Relaxed structures: Y4SiSeS2

In Y4SiSeS2, every Y atom was replaced by Sc or La. Each began in the structure of Y4SiSeS2, and the atoms and the lattice relaxed within its symmetry.

Sc4SiSeS2 (P2/m), relaxed in PBEsol:
{"group": "P2/m", "cell": {"a": 6.455, "b": 3.712, "c": 6.503, "beta": 109.27}, "sites": [["S", "1e", 0.5, 0.5, 0], ["S", "1g", 0.5, 0, 0.5], ["Sc", "2m", 0.2607, 0, 0.7652], ["Sc", "2n", 0.2541, 0.5, 0.2446], ["Se", "1f", 0, 0.5, 0.5], ["Si", "1a", 0, 0, 0]]}

La4SiSeS2 (P2/m), relaxed in PBEsol:
{"group": "P2/m", "cell": {"a": 7.252, "b": 4.225, "c": 7.323, "beta": 109.6}, "sites": [["La", "2m", 0.2574, 0, 0.7579], ["La", "2n", 0.2546, 0.5, 0.2478], ["S", "1e", 0.5, 0.5, 0], ["S", "1g", 0.5, 0, 0.5], ["Se", "1f", 0, 0.5, 0.5], ["Si", "1a", 0, 0, 0]]}

La4SiSeS2 (P2/m), held on the lattice of Y4SiSeS2, relaxed in r2SCAN:
{"group": "P2/m", "cell": {"a": 6.923, "b": 4.015, "c": 7.003, "beta": 109.41}, "sites": [["La", "2m", 0.2581, 0, 0.7568], ["La", "2n", 0.256, 0.5, 0.2492], ["S", "1e", 0.5, 0.5, 0], ["S", "1g", 0.5, 0, 0.5], ["Se", "1f", 0, 0.5, 0.5], ["Si", "1a", 0, 0, 0]]}

La4SiSeS2 (P2/m), held on the lattice of Y4SiSeS2, relaxed in PBEsol:
{"group": "P2/m", "cell": {"a": 6.833, "b": 3.962, "c": 6.903, "beta": 109.44}, "sites": [["La", "2m", 0.2597, 0, 0.7555], ["La", "2n", 0.2584, 0.5, 0.2515], ["S", "1e", 0.5, 0.5, 0], ["S", "1g", 0.5, 0, 0.5], ["Se", "1f", 0, 0.5, 0.5], ["Si", "1a", 0, 0, 0]]}
